Computed properties of Y2ScMo9 (R-3m)

Y2ScMo9 was derived from Y2ScFe9 (R-3m) by replacing Fe by Mo.

We optimised the atoms and lattice with plane-wave r2SCAN in VASP, keeping the symmetry. For comparison we relaxed it with PBEsol (VASP) and the machine-learned potential SevenNet-0.

Computing times, on virtual CPUs of a shared AMD EPYC server
Method | k-points | One run
r2SCAN (VASP) | 7×7×7 | not given
PBEsol (VASP) | 7×7×7 | not given
SevenNet-0 | n/a | under 1 s on 1 CPU
PBEsol+DMFT (w2dynamics) | 8×8×8 | 17 min on 16 CPUs
One run is the wall time to compute the 12-atom cell from scratch, at fixed geometry with those k-points, plus any analysis of its bands, orbitals and charges, which differs between methods. DMFT's k-points and times are for primitive cells, which can have fewer atoms, and one run covers its bands and all the iterations of its loop.

The density of states is a broadened average over interpolated bands, and can be 20% or more from the value at the Fermi level itself.

The crystal is trigonal (R-3m). Its primitive cell in POSCAR format:
Y2ScMo9
1.0
-5.5348 0 0
2.7674 -4.7933 0
2.7674 1.5978 8.6056
Sc Mo Y
1 9 2
Direct
0 0 0
0 0.5 0.5
0.6664 0.3332 0.9997
0.3336 0.6668 0.0003
0.3386 0.4177 0.7563
0.6614 0.5823 0.2437
0.3386 0.9209 0.7563
0.6614 0.0791 0.2437
0.8354 0.4177 0.7563
0.1646 0.5823 0.2437
0.2877 0.1438 0.4315
0.7123 0.8562 0.5685

At 0 K, SevenNet-0 finds it unstable, with imaginary vibration at the zone centre (down to 50i cm⁻¹). In r2SCAN it is unstable against its elements.

Formation energy (eV/atom): r2SCAN gives 0.215, PBEsol gives 0.207, SevenNet-0 gives 0.030
Volume per atom (Å³): r2SCAN gives 19.03, PBEsol gives 18.49, SevenNet-0 gives 18.98
Density of states within 0.4 eV of E_F (states/eV per atom): r2SCAN gives 0.85, PBEsol gives 0.91

It has no band gap in r2SCAN, and the states at the Fermi level are mainly Mo d. Dynamical mean-field theory (PBEsol+DMFT in w2dynamics; U = 3.2 eV and J = 0.53 eV on Mo d) describes the paramagnet at 600 K. Such results depend on U and J. The paramagnet is a Fermi liquid. It has a mass enhancement of 1.1 and no large unscreened d moment.